Monoclinic WCoMo2 from first principles

WCoMo2 was modelled from WMo3 (P2/m; itself made from Mo by substitution) by replacing 33.3% of the Mo by Co in an ordered pattern.

VASP relaxed the cell in PBEsol, with PBE PAW potentials (Co, Mo_sv, W_sv), a 450 eV cutoff, Gaussian smearing of 0.1 eV. A copy was also relaxed with the machine-learned potential MACE-MPA-0.

Computing times, on virtual CPUs of a shared server
Method | k-points | One run
PBEsol (VASP) | 8×8×7 | 3 min on 4 CPUs
MACE-MPA-0 | n/a | under 1 s on 1 CPU
One run is the wall time to compute the 8-atom cell from scratch, at fixed geometry with those k-points, plus any analysis of its bands, orbitals and charges, which differs between methods.

The density of states is a broadened average over interpolated bands, and can be 20% or more from the value at the Fermi level itself. The properties listed below are for a state with no moment on Co.

{"space_group": "C2/m (No. 12)", "abc_angstrom": [5.335, 8.403, 5.353], "angles": [90, 107.66, 90], "sites": [["Mo", "4i", 0.2517, 0, 0.7335], ["Co", "4i", 0.2182, 0, 0.2041], ["Mo", "4h", 0, 0.2482, 0.5], ["W", "4g", 0, 0.2559, 0]]}

Formation energy (eV/atom): PBEsol gives 0.175, MACE-MPA-0 gives 0.179
Volume per atom (Å³): PBEsol gives 14.29, MACE-MPA-0 gives 14.69
Bulk modulus (GPa): MACE-MPA-0 gives 246
Density of states within 0.4 eV of E_F (states/eV per atom): PBEsol gives 0.99

It has no band gap in PBEsol, and the states at the Fermi level are mainly Co d and Mo d.

At 0 K, MACE-MPA-0 finds no imaginary vibration in a supercell of 64 atoms. In PBEsol it is unstable against its elements.